Relaxed structures: ScAgTe2O8

Films of ScAgTe2O8 were cut with (010) or (100) faces. Each has the bulk's composition, and bare surfaces. Indices refer to the conventional cell of the ordered crystal (Cmmm). The in-plane lattice was held at the bulk's, and all atoms relaxed.

The (100) surface of ScAgTe2O8 (Cmmm), 10.1 Å film, relaxed in r2SCAN (VASP):
36
Lattice="6.2168 0 0 0 7.1843 0 0 0 22.7019" pbc="T T F"
O 1.432 3.592 6.831
O 4.785 3.592 6.831
Sc 3.108 3.592 7.858
Te 1.545 0 8.003
Te 4.672 0 8.003
O 3.108 1.359 8.077
O 3.108 5.826 8.077
O 0 1.342 8.194
Ag 0 3.592 8.16
O 0 5.843 8.194
O 1.624 3.592 9.488
O 4.592 3.592 9.488
O 1.651 0 9.909
O 4.566 0 9.909
Ag 0 0 11.351
Sc 3.108 0 11.351
O 3.108 2.304 11.351
O 0 2.354 11.351
Te 1.545 3.592 11.351
Te 4.672 3.592 11.351
O 0 4.831 11.351
O 3.108 4.88 11.351
O 1.651 0 12.793
O 4.566 0 12.793
O 1.624 3.592 13.214
O 4.592 3.592 13.214
O 0 1.342 14.508
Ag 0 3.592 14.542
O 0 5.843 14.508
O 3.108 1.359 14.625
O 3.108 5.826 14.625
Te 1.545 0 14.699
Te 4.672 0 14.699
Sc 3.108 3.592 14.843
O 1.432 3.592 15.871
O 4.785 3.592 15.871

The (100) surface of ScAgTe2O8 (Cmmm), 10.1 Å film, relaxed in PBEsol (VASP):
36
Lattice="6.261 0 0 0 7.15 0 0 0 22.7019" pbc="T T F"
O 1.443 3.575 6.86
O 4.818 3.575 6.86
Sc 3.13 3.575 7.864
Te 1.559 0 8.007
Te 4.702 0 8.007
O 3.13 1.367 8.094
O 3.13 5.782 8.094
O 0 1.36 8.19
Ag 0 3.575 8.177
O 0 5.79 8.19
O 1.633 3.575 9.464
O 4.628 3.575 9.464
O 1.653 0 9.937
O 4.608 0 9.937
Ag 0 0 11.351
Sc 3.13 0 11.351
O 0 2.319 11.351
O 3.13 2.281 11.351
Te 1.554 3.575 11.351
Te 4.707 3.575 11.351
O 0 4.831 11.351
O 3.13 4.869 11.351
O 1.653 0 12.765
O 4.608 0 12.765
O 1.633 3.575 13.238
O 4.628 3.575 13.238
O 0 1.36 14.512
Ag 0 3.575 14.524
O 0 5.79 14.512
O 3.13 1.367 14.608
O 3.13 5.782 14.608
Te 1.559 0 14.694
Te 4.702 0 14.694
Sc 3.13 3.575 14.838
O 1.443 3.575 15.842
O 4.818 3.575 15.842
